Ti2PdCu (Pmm2)

This crystal was derived from Ti2PdAu (Pmm2; itself made from TiAu by substitution) by replacing Au by Cu.

The geometry is from PBEsol (VASP, 500 eV cutoff) under symmetry constraints. Values from the machine-learned potential MACE-MPA-0 follow a separate relaxation.

Computing times, on virtual CPUs of a shared server
Method | k-points | One run
PBEsol (VASP) | 12×8×7 | 1.7 min on 1 CPU
MACE-MPA-0 | n/a | under 1 s on 1 CPU
One run is the wall time to compute the 4-atom cell from scratch, at fixed geometry with those k-points, plus any analysis of its bands, orbitals and charges, which differs between methods.

The density of states is a broadened average over interpolated bands, and can be 20% or more from the value at the Fermi level itself. The Fermi velocity is from interpolated bands, which at times puts it 10 to 20% too low.

Formation energy (eV/atom): PBEsol gives −0.316, MACE-MPA-0 gives −0.298
Volume per atom (Å³): PBEsol gives 14.44, MACE-MPA-0 gives 15.01
Bulk modulus (GPa): MACE-MPA-0 gives 135
Density of states at E_F (states/eV per atom): PBEsol gives 1.06
Mean Fermi velocity (10⁵ m/s): PBEsol gives 2.5

It has no band gap in PBEsol, and the states at the Fermi level are mainly Ti d.

At 0 K, MACE-MPA-0 finds no imaginary vibration in a supercell of 64 atoms.

The crystal is orthorhombic (Pmm2). Its primitive cell in JSON:
{"lattice_angstrom": [[0.0, 0.0, -2.7031], [0.0, 4.4804, 0.0], [4.77, 0.0, 0.0]], "species": ["Ti", "Ti", "Pd", "Cu"], "fractional": [[0.0, 0.0, 0.1957], [0.0, 0.5, 0.8027], [0.5, 0.5, 0.3228], [0.5, 0.0, 0.6788]]}